Relaxed structures: HfZr2NbO8

Biaxial strain was applied to HfZr2NbO8 in the (001) plane. Positive strain is tensile. The atoms and the rest of the lattice relaxed, so that the only stress is the imposed one.

HfZr2NbO8 (P-4m2), relaxed in PBE (VASP):
{"group": "P-4m2", "cell": {"a": 3.6, "c": 10.429}, "sites": [["Hf", "1a", 0, 0, 0], ["Nb", "1d", 0, 0, 0.5], ["O", "2g", 0, 0.5, 0.097], ["O", "2g", 0, 0.5, 0.3511], ["O", "2g", 0, 0.5, 0.5932], ["O", "2g", 0, 0.5, 0.847], ["Zr", "2f", 0.5, 0.5, 0.2519]]}

HfZr2NbO8 (P-4m2), -1.5% biaxial strain in the (001) plane, relaxed in PBE (VASP):
{"group": "P-4m2", "cell": {"a": 3.546, "c": 10.511}, "sites": [["Hf", "1a", 0, 0, 0], ["Nb", "1d", 0, 0, 0.5], ["O", "2g", 0, 0.5, 0.0978], ["O", "2g", 0, 0.5, 0.3518], ["O", "2g", 0, 0.5, 0.5939], ["O", "2g", 0, 0.5, 0.848], ["Zr", "2f", 0.5, 0.5, 0.2517]]}

HfZr2NbO8 (P-4m2), -0.75% biaxial strain in the (001) plane, relaxed in PBE (VASP):
{"group": "P-4m2", "cell": {"a": 3.573, "c": 10.468}, "sites": [["Hf", "1a", 0, 0, 0], ["Nb", "1d", 0, 0, 0.5], ["O", "2g", 0, 0.5, 0.0975], ["O", "2g", 0, 0.5, 0.3515], ["O", "2g", 0, 0.5, 0.5936], ["O", "2g", 0, 0.5, 0.8476], ["Zr", "2f", 0.5, 0.5, 0.2518]]}

HfZr2NbO8 (P-4m2), +0.75% biaxial strain in the (001) plane, relaxed in PBE (VASP):
{"group": "P-4m2", "cell": {"a": 3.627, "c": 10.394}, "sites": [["Hf", "1a", 0, 0, 0], ["Nb", "1d", 0, 0, 0.5], ["O", "2g", 0, 0.5, 0.0966], ["O", "2g", 0, 0.5, 0.3506], ["O", "2g", 0, 0.5, 0.5928], ["O", "2g", 0, 0.5, 0.8465], ["Zr", "2f", 0.5, 0.5, 0.2519]]}

HfZr2NbO8 (P-4m2), +1.5% biaxial strain in the (001) plane, relaxed in PBE (VASP):
{"group": "P-4m2", "cell": {"a": 3.654, "c": 10.363}, "sites": [["Hf", "1a", 0, 0, 0], ["Nb", "1d", 0, 0, 0.5], ["O", "2g", 0, 0.5, 0.096], ["O", "2g", 0, 0.5, 0.3501], ["O", "2g", 0, 0.5, 0.5922], ["O", "2g", 0, 0.5, 0.8459], ["Zr", "2f", 0.5, 0.5, 0.252]]}

HfZr2NbO8 (P-4m2), +1.5% biaxial strain in the (001) plane, other dimensions held, relaxed in PBE (VASP):
{"group": "P-4m2", "cell": {"a": 3.654, "c": 10.429}, "sites": [["Hf", "1a", 0, 0, 0], ["Nb", "1d", 0, 0, 0.5], ["O", "2g", 0, 0.5, 0.0949], ["O", "2g", 0, 0.5, 0.349], ["O", "2g", 0, 0.5, 0.5912], ["O", "2g", 0, 0.5, 0.8449], ["Zr", "2f", 0.5, 0.5, 0.2519]]}
